Relaxed structures: Ge3N4

In Ge3N4, one Ge atom in 12 (4-fold site) was replaced by Rh or Ta. All runs used one cell of 28 atoms, in which the atoms and the lattice relaxed.

Ge3N4 (Fd-3m), relaxed in r2SCAN+D3(BJ)-ATM:
{"group": "Fd-3m", "origin": 2, "cell": {"a": 8.198}, "sites": [["Ge", "8b", 0.125, 0.125, 0.625], ["Ge", "16c", 0, 0, 0], ["N", "32e", 0.008, 0.008, 0.242]]}

Rh substituting for Ge (4-fold site) in Ge3N4 (Fd-3m), 1 in 12, spin-polarized, relaxed in r2SCAN:
{"group": "P-4m2", "cell": {"a": 5.848, "c": 8.246}, "sites": [["Ge", "1c", 0.5, 0.5, 0.5], ["Ge", "2g", 0, 0.5, 0.751], ["Ge", "4j", 0, 0.2517, 0.3773], ["Ge", "4k", 0.2528, 0.5, 0.127], ["N", "4j", 0, 0.2329, 0.6178], ["N", "4j", 0, 0.2766, 0.1373], ["N", "4k", 0.235, 0.5, 0.3694], ["N", "4k", 0.2667, 0.5, 0.8832], ["Rh", "1a", 0, 0, 0]]}

Rh substituting for Ge (4-fold site) in Ge3N4 (Fd-3m), 1 in 12, spin-polarized, relaxed in PBEsol:
{"group": "P-4m2", "cell": {"a": 5.857, "c": 8.251}, "sites": [["Ge", "1c", 0.5, 0.5, 0.5], ["Ge", "2g", 0, 0.5, 0.7513], ["Ge", "4j", 0, 0.2514, 0.377], ["Ge", "4k", 0.2528, 0.5, 0.1266], ["N", "4j", 0, 0.2329, 0.6179], ["N", "4j", 0, 0.2745, 0.1356], ["N", "4k", 0.2347, 0.5, 0.3691], ["N", "4k", 0.267, 0.5, 0.883], ["Rh", "1a", 0, 0, 0]]}

Rh substituting for Ge (4-fold site) in Ge3N4 (Fd-3m), 1 in 12, spin-polarized, relaxed in r2SCAN+D3(BJ)-ATM:
{"group": "P-4m2", "cell": {"a": 5.837, "c": 8.227}, "sites": [["Ge", "1c", 0.5, 0.5, 0.5], ["Ge", "2g", 0, 0.5, 0.7511], ["Ge", "4j", 0, 0.2517, 0.3773], ["Ge", "4k", 0.2528, 0.5, 0.127], ["N", "4j", 0, 0.2329, 0.6179], ["N", "4j", 0, 0.2766, 0.1372], ["N", "4k", 0.2351, 0.5, 0.3695], ["N", "4k", 0.2666, 0.5, 0.8831], ["Rh", "1a", 0, 0, 0]]}

Ta substituting for Ge (4-fold site) in Ge3N4 (Fd-3m), 1 in 12, relaxed in r2SCAN:
{"group": "P-4m2", "cell": {"a": 5.873, "c": 8.271}, "sites": [["Ge", "1c", 0.5, 0.5, 0.5], ["Ge", "2g", 0, 0.5, 0.7489], ["Ge", "4j", 0, 0.2527, 0.379], ["Ge", "4k", 0.2537, 0.5, 0.1288], ["N", "4j", 0, 0.2327, 0.6182], ["N", "4j", 0, 0.2717, 0.1372], ["N", "4k", 0.2352, 0.5, 0.369], ["N", "4k", 0.2656, 0.5, 0.8834], ["Ta", "1a", 0, 0, 0]]}

Ta substituting for Ge (4-fold site) in Ge3N4 (Fd-3m), 1 in 12, relaxed in PBEsol:
{"group": "P-4m2", "cell": {"a": 5.882, "c": 8.281}, "sites": [["Ge", "1c", 0.5, 0.5, 0.5], ["Ge", "2g", 0, 0.5, 0.7492], ["Ge", "4j", 0, 0.2525, 0.379], ["Ge", "4k", 0.2539, 0.5, 0.1286], ["N", "4j", 0, 0.2326, 0.6184], ["N", "4j", 0, 0.271, 0.1365], ["N", "4k", 0.235, 0.5, 0.3688], ["N", "4k", 0.2656, 0.5, 0.8835], ["Ta", "1a", 0, 0, 0]]}

Ta substituting for Ge (4-fold site) in Ge3N4 (Fd-3m), 1 in 12, relaxed in r2SCAN+D3(BJ)-ATM:
{"group": "P-4m2", "cell": {"a": 5.861, "c": 8.253}, "sites": [["Ge", "1c", 0.5, 0.5, 0.5], ["Ge", "2g", 0, 0.5, 0.7489], ["Ge", "4j", 0, 0.2527, 0.379], ["Ge", "4k", 0.2537, 0.5, 0.1289], ["N", "4j", 0, 0.2327, 0.6183], ["N", "4j", 0, 0.2718, 0.1373], ["N", "4k", 0.2353, 0.5, 0.3691], ["N", "4k", 0.2654, 0.5, 0.8834], ["Ta", "1a", 0, 0, 0]]}
